Relaxed structures: HfPdZn4

One point defect at a time was put into HfPdZn4: B interstitial; N interstitial. The perfect cell has 36 atoms. Its lattice was held, and the atoms relaxed.

HfPdZn4 (P6/mmm), relaxed in PBEsol:
{"group": "P6/mmm", "cell": {"a": 4.26, "c": 5.692}, "sites": [["Hf", "1a", 0, 0, 0], ["Pd", "1b", 0, 0, 0.5], ["Zn", "4h", "1/3", "2/3", 0.2638]]}

A neutral B interstitial in HfPdZn4 (P6/mmm), 36-atom cell, relaxed in r2SCAN:
{"group": "Amm2", "cell": {"a": 11.485, "b": 12.834, "c": 7.41}, "sites": [["B", "2a", 0, 0, 0.4212], ["Hf", "2a", 0, 0, 0.0683], ["Hf", "2b", 0.5, 0, 0.9786], ["Hf", "4d", 0, 0.1734, 0.4919], ["Hf", "4e", 0.5, 0.1655, 0.517], ["Pd", "4c", 0.2516, 0, 0.0064], ["Pd", "8f", 0.2557, 0.1708, 0.5073], ["Zn", "4c", 0.1182, 0, 0.6696], ["Zn", "4c", 0.1746, 0, 0.3426], ["Zn", "4c", 0.3515, 0, 0.6676], ["Zn", "4c", 0.388, 0, 0.3346], ["Zn", "8f", 0.1289, 0.1596, 0.8406], ["Zn", "8f", 0.1465, 0.1724, 0.1738], ["Zn", "8f", 0.3659, 0.1683, 0.8403], ["Zn", "8f", 0.3767, 0.1649, 0.1728]]}

A neutral B interstitial in HfPdZn4 (P6/mmm), 36-atom cell, relaxed in PBEsol:
{"group": "Amm2", "cell": {"a": 11.383, "b": 12.78, "c": 7.378}, "sites": [["B", "2a", 0, 0, 0.5811], ["Hf", "2a", 0, 0, 0.934], ["Hf", "2b", 0.5, 0, 0.0189], ["Hf", "4d", 0, 0.1734, 0.5069], ["Hf", "4e", 0.5, 0.1662, 0.4839], ["Pd", "4c", 0.2516, 0, 0.9949], ["Pd", "8f", 0.2552, 0.1706, 0.4921], ["Zn", "4c", 0.1188, 0, 0.3313], ["Zn", "4c", 0.1747, 0, 0.6589], ["Zn", "4c", 0.3533, 0, 0.332], ["Zn", "4c", 0.3884, 0, 0.6646], ["Zn", "8f", 0.1288, 0.1597, 0.1591], ["Zn", "8f", 0.1449, 0.1722, 0.8256], ["Zn", "8f", 0.3664, 0.168, 0.1597], ["Zn", "8f", 0.3758, 0.1649, 0.827]]}

A neutral N interstitial in HfPdZn4 (P6/mmm), 36-atom cell, relaxed in r2SCAN:
{"group": "Cmmm", "cell": {"a": 7.41, "b": 12.834, "c": 11.485}, "sites": [["Hf", "2a", 0, 0, 0], ["Hf", "2d", 0, 0, 0.5], ["Hf", "4i", 0, 0.3419, 0], ["Hf", "4j", 0, 0.3294, 0.5], ["N", "2b", 0, 0.5, 0], ["Pd", "4k", 0, 0, 0.2506], ["Pd", "8n", 0, 0.3301, 0.2522], ["Zn", "8o", 0.1658, 0.5, 0.3777], ["Zn", "8o", 0.1731, 0.5, 0.1554], ["Zn", "16r", 0.1658, 0.1677, 0.1306], ["Zn", "16r", 0.167, 0.1662, 0.3674]]}

A neutral N interstitial in HfPdZn4 (P6/mmm), 36-atom cell, relaxed in PBEsol:
{"group": "Cmmm", "cell": {"a": 7.378, "b": 12.78, "c": 11.383}, "sites": [["Hf", "2b", 0, 0.5, 0], ["Hf", "2c", 0, 0.5, 0.5], ["Hf", "4i", 0, 0.1587, 0], ["Hf", "4j", 0, 0.1703, 0.5], ["N", "2a", 0, 0, 0], ["Pd", "4l", 0, 0.5, 0.2507], ["Pd", "8n", 0, 0.1698, 0.2523], ["Zn", "8o", 0.1658, 0, 0.3779], ["Zn", "8o", 0.1731, 0, 0.1547], ["Zn", "16r", 0.1659, 0.3324, 0.1306], ["Zn", "16r", 0.1669, 0.3338, 0.3677]]}
